Relaxed structures: AuIn2

In AuIn2, a fraction x of the Au atoms was replaced by Cu. Every composition used one cell of 12 atoms with 4 of these sites, and the atoms and the lattice relaxed.

AuIn2 (Fm-3m), relaxed in rMS-RPBEl (VASP):
{"group": "Fm-3m", "cell": {"a": 6.578}, "sites": [["Au", "4a", 0, 0, 0], ["In", "8c", 0.25, 0.25, 0.25]]}

CuAu3In8 (Pm-3m), relaxed in PBEsol (VASP):
{"group": "Pm-3m", "cell": {"a": 6.465}, "sites": [["Au", "3c", 0, 0.5, 0.5], ["Cu", "1a", 0, 0, 0], ["In", "8g", 0.2426, 0.2426, 0.2426]]}

CuAu3In8 (Pm-3m), relaxed in rMS-RPBEl (VASP):
{"group": "Pm-3m", "cell": {"a": 6.506}, "sites": [["Au", "3c", 0, 0.5, 0.5], ["Cu", "1a", 0, 0, 0], ["In", "8g", 0.2432, 0.2432, 0.2432]]}

CuAuIn4 (P4/mmm), relaxed in r2SCAN (VASP):
{"group": "P4/mmm", "cell": {"a": 4.525, "c": 6.53}, "sites": [["Au", "1d", 0.5, 0.5, 0.5], ["Cu", "1a", 0, 0, 0], ["In", "4i", 0, 0.5, 0.2356]]}

CuAuIn4 (P4/mmm), relaxed in LDA (Quantum ESPRESSO):
{"group": "P4/mmm", "cell": {"a": 4.438, "c": 6.404}, "sites": [["Au", "1d", 0.5, 0.5, 0.5], ["Cu", "1a", 0, 0, 0], ["In", "4i", 0, 0.5, 0.2354]]}

CuAuIn4 (P4/mmm), relaxed in rMS-RPBEl (VASP):
{"group": "P4/mmm", "cell": {"a": 4.531, "c": 6.515}, "sites": [["Au", "1d", 0.5, 0.5, 0.5], ["Cu", "1a", 0, 0, 0], ["In", "4i", 0, 0.5, 0.2365]]}

Cu3AuIn8 (Pm-3m), relaxed in PBEsol (VASP):
{"group": "Pm-3m", "cell": {"a": 6.332}, "sites": [["Au", "1b", 0.5, 0.5, 0.5], ["Cu", "3d", 0, 0, 0.5], ["In", "8g", 0.2434, 0.2434, 0.2434]]}

Cu3AuIn8 (Pm-3m), relaxed in rMS-RPBEl (VASP):
{"group": "Pm-3m", "cell": {"a": 6.382}, "sites": [["Au", "1b", 0.5, 0.5, 0.5], ["Cu", "3d", 0, 0, 0.5], ["In", "8g", 0.2438, 0.2438, 0.2438]]}

CuIn2 (Fm-3m), relaxed in rMS-RPBEl (VASP):
{"group": "Fm-3m", "cell": {"a": 6.316}, "sites": [["Cu", "4a", 0, 0, 0], ["In", "8c", 0.25, 0.25, 0.25]]}
